Relaxed structures: Zr3TiN4

In Zr3TiN4, one Zr atom in 12 (site 2 of 2) was replaced by Sc or Hf. All runs used one cell of 32 atoms, in which the atoms and the lattice relaxed.

Sc substituting for Zr (site 2 of 2) in Zr3TiN4 (R-3m), 1 in 12, relaxed in PBE (VASP):
{"group": "R3m", "cell": {"a": 6.389, "c": 31.156}, "sites": [["N", "3a", 0, 0, 0.1233], ["N", "3a", 0, 0, 0.3713], ["N", "3a", 0, 0, 0.6288], ["N", "3a", 0, 0, 0.8765], ["N", "9b", 0.0002, 0.5001, 0.629], ["N", "9b", 0.0004, 0.5002, 0.8765], ["N", "9b", 0.0022, 0.5011, 0.3718], ["N", "9b", 0.1673, 0.3345, 0.4564], ["Sc", "3a", 0, 0, 0.7472], ["Ti", "3a", 0, 0, 0.9992], ["Ti", "9b", 0.1677, 0.3353, 0.3335], ["Zr", "3a", 0, 0, 0.2531], ["Zr", "3a", 0, 0, 0.5003], ["Zr", "9b", 0, 0.5, 0.253], ["Zr", "9b", 0.0002, 0.5001, 0.747], ["Zr", "9b", 0.0005, 0.5003, 0.4997]]}

Hf substituting for Zr (site 2 of 2) in Zr3TiN4 (R-3m), 1 in 12, relaxed in PBE (VASP):
{"group": "R3m", "cell": {"a": 6.393, "c": 31.166}, "sites": [["Hf", "3a", 0, 0, 0.253], ["N", "3a", 0, 0, 0.1235], ["N", "3a", 0, 0, 0.3712], ["N", "3a", 0, 0, 0.6288], ["N", "3a", 0, 0, 0.8766], ["N", "9b", 0.0007, 0.5003, 0.1234], ["N", "9b", 0.0049, 0.5024, 0.8772], ["N", "9b", 0.1669, 0.3338, 0.7044], ["N", "9b", 0.1691, 0.3383, 0.9615], ["Ti", "3a", 0, 0, 0.9998], ["Ti", "9b", 0.1672, 0.3345, 0.3335], ["Zr", "3a", 0, 0, 0.5003], ["Zr", "3a", 0, 0, 0.7471], ["Zr", "9b", 0.0007, 0.5004, 0.5], ["Zr", "9b", 0.1667, 0.3334, 0.0803], ["Zr", "9b", 0.1667, 0.3334, 0.5863]]}
